Computed properties of Ba6CoNi2Ge3 (Cm)

Ba6CoNi2Ge3 was modelled from Ba2NiGe (R3m) by replacing 33.3% of the Ni by Co in an ordered pattern.

We optimised the atoms and lattice with plane-wave PBEsol, keeping the symmetry. For comparison we relaxed it with the hybrid HSE06, the machine-learned potential PET-OMat-S and r2SCAN.

Computing times, on virtual CPUs of a shared AMD EPYC server
Method | k-points | One run
PBEsol | 5×5×4 | 3.1 min on 2 CPUs
r2SCAN | 5×5×4 | 2.4 min on 4 CPUs
HSEsol | 5×5×4 | 4.7 min on 16 CPUs
HSE06 | 5×5×4 | 4.5 min on 16 CPUs
PET-OMat-S | n/a | under 1 s on 1 CPU
PBEsol+DMFT (w2dynamics) | 6×6×4 | not given
One run is the wall time to compute the 12-atom cell from scratch, at fixed geometry with those k-points, plus any analysis of its bands, orbitals and charges, which differs between methods. DMFT's k-points and times are for primitive cells, which can have fewer atoms, and one run covers its bands and all the iterations of its loop.

HSE06 tends to make a metal's bands too wide and its moments too large, so a GGA is often nearer to measurement. The density of states is a broadened average over interpolated bands, and can be 20% or more from the value at the Fermi level itself. Bulk Ba6CoNi2Ge3 was computed with parallel spins. At its relaxed geometry under PBEsol, the lower of two antiparallel starts ends within 15 meV per magnetic atom, so the true order is left open.

The crystal is monoclinic, Cm (No. 8), with a = 7.342 Å, b = 12.726 Å, c = 9.060 Å, β = 106.0°. Its sites are Co 2a (0.253, 0, 0.757); Ni 4b (0.252, 1/3, 0.757); Ge 2a (0.922, 0, 0.757), 4b (0.417, 0.1649, 0.757); Ba 4b (0.168, 0.1666, 0.000), 2a (0.668, 0, 0.000), 4b (0.003, 0.1667, 0.514), 2a (0.503, 0, 0.514).

Property | PBEsol | HSE06 | PET-OMat-S | r2SCAN
Formation energy (eV/atom) | −0.343 | n/a | −0.300 | n/a
Spin moment per atom (μB) | 0.07 | 0.22 | n/a | 0.23
Volume per atom (Å³) | 33.91 | n/a | 35.90 | n/a
Density of states within 0.4 eV of E_F (states/eV per atom) | 0.94 | 0.47 | n/a | 0.65

It has no band gap in PBEsol. It has none in HSEsol or HSE06 either. Dynamical mean-field theory (PBEsol+DMFT in w2dynamics; U = 7.3 eV and J = 0.88 eV on Co d; U = 8.5 eV and J = 0.93 eV on Ni d) describes the paramagnet at 600 K. Such results depend on U and J. The paramagnet is a Fermi liquid. It has a mass enhancement of 1.3 and no large unscreened d moment.

At 0 K, PBEsol finds no imaginary vibration at the zone centre, though PET-OMat-S finds almost no stiffness against one strain.